Monoclinic Pt3CoCu6Al2 from first principles

This crystal was built from Ru3CoCu6Al2 (Cm; itself made from Cu3Al by substitution) by replacing Ru by Pt.

Method
Structure relaxed by r2SCAN in our DFT code. Relaxed separately: the hybrid HSE06 (our DFT code) and PBEsol (our DFT code).

Computing times, on virtual CPUs of a shared AMD EPYC server
Method | k-points | One run
r2SCAN (our DFT code) | 8×8×5 | 3.1 min on 6 CPUs
r2SCAN (GPAW) | 8×8×5 | not given
PBEsol (our DFT code) | 8×8×5 | 3.4 min on 2 CPUs
r2SCAN+rVV10 (our DFT code) | 8×8×5 | 4.3 min on 2 CPUs
HSE03 (our DFT code) | 8×8×5 | 6.9 min on 16 CPUs
HSE06 (our DFT code) | 8×8×5 | 4.2 min on 16 CPUs
One run is the wall time to compute the 12-atom cell from scratch, at fixed geometry with those k-points, plus any analysis of its bands, orbitals and charges, which differs between methods.

The cell's proportions changed by 25% as it relaxed. r2SCAN tends to overstate a metal's moments. HSE06 tends to make a metal's bands too wide and its moments too large, so a GGA is often nearer to measurement. The density of states is a broadened average over interpolated bands, and can be 20% or more from the value at the Fermi level itself. Bulk Pt3CoCu6Al2 was computed with parallel spins. At its relaxed geometry under PBEsol, the lower of two antiparallel starts ends within 15 meV per magnetic atom, so the true order is left open. That test may not hold for r2SCAN, which finds much larger moments.

Structure
The crystal is monoclinic (Cm). Its primitive cell in POSCAR format:
Pt3CoCu6Al2
1.0
-1.8723 3.615 -5.5997
1.8723 3.615 -5.5997
0 -7.3515 -0.0142
Al Co Cu Pt
2 1 6 3
Direct
0.0004 0.0004 0.0052
0.3308 0.3308 0.323
0.668 0.668 0.6689
0.0013 0.0013 0.5044
0.5049 0.5049 0.2585
0.492 0.492 0.738
0.3348 0.3348 0.8312
0.8378 0.8378 0.5887
0.6626 0.6626 0.1632
0.8403 0.8403 0.0922
0.1562 0.1562 0.9104
0.1709 0.1709 0.4163

Properties
Formation energy (eV/atom): r2SCAN gives −0.348, HSE06 gives −0.435, PBEsol gives −0.311
Spin moment per atom (μB): r2SCAN gives 0.16, HSE06 gives 0.17, PBEsol gives 0.12
Volume per atom (Å³): r2SCAN gives 12.86, HSE06 gives 13.16, PBEsol gives 12.61
Density of states within 0.4 eV of E_F (states/eV per atom): r2SCAN gives 0.31, HSE06 gives 0.23, PBEsol gives 0.51

It has no band gap in r2SCAN. It has none in HSE03 or HSE06 either.

Stability
At 0 K, the machine-learned potential SevenNet-0 finds no imaginary vibration in a supercell of 48 atoms.